Trigonal Ti4SiC5 from first principles

Ti4SiC5 was built from Ge4SiC5 (R3m; itself made from C by substitution) by replacing Ge by Ti.

Method
Structure relaxed by r2SCAN+rVV10 in the program VASP.

Computing times, on virtual CPUs of a shared Intel Xeon server
Method | k-points | One run
r2SCAN+rVV10 (VASP) | 11×11×11 | 3.9 min on 6 CPUs
MS1 (VASP) | 11×11×11 | 7.4 min on 4 CPUs
LAK (VASP) | 11×11×11 | 5.7 min on 4 CPUs
One run is the wall time to compute the 10-atom cell from scratch, at fixed geometry with those k-points, plus any analysis of its bands, orbitals and charges, which differs between methods.

An atom moved by 1.0 Å as the cell relaxed, so its bonds may not be those that it was built with. A machine-learned potential finds that this structure, once disturbed, distorts and gains at least 474 meV per atom. The formation energy's elemental references include diamond-cubic C. The density of states is a broadened average over interpolated bands, and can be 20% or more from the value at the Fermi level itself.

Structure
The crystal is trigonal (R3m). Its primitive cell in JSON:
{"lattice_angstrom": [[-3.0261, 0.0, 0.0], [1.5131, -2.6207, 0.0], [1.5131, 0.8736, 14.8958]], "species": ["C", "C", "C", "C", "C", "Si", "Ti", "Ti", "Ti", "Ti"], "fractional": [[0.2876, 0.6438, 0.9314], [0.2289, 0.6144, 0.8433], [0.4236, 0.2118, 0.6354], [0.7519, 0.3759, 0.1278], [0.1112, 0.0556, 0.1668], [0.6027, 0.8013, 0.404], [0.0181, 0.0091, 0.0272], [0.512, 0.256, 0.7681], [0.7193, 0.8597, 0.579], [0.8447, 0.4224, 0.2671]]}

Properties
Property | r2SCAN+rVV10
Formation energy (eV/atom) | 0.119
Volume per atom (Å³) | 11.81
Density of states at E_F (states/eV per atom) | 0.58

It has no band gap in r2SCAN+rVV10, and the states at the Fermi level are mainly Ti d.

Stability
In r2SCAN+rVV10 it is unstable against its elements.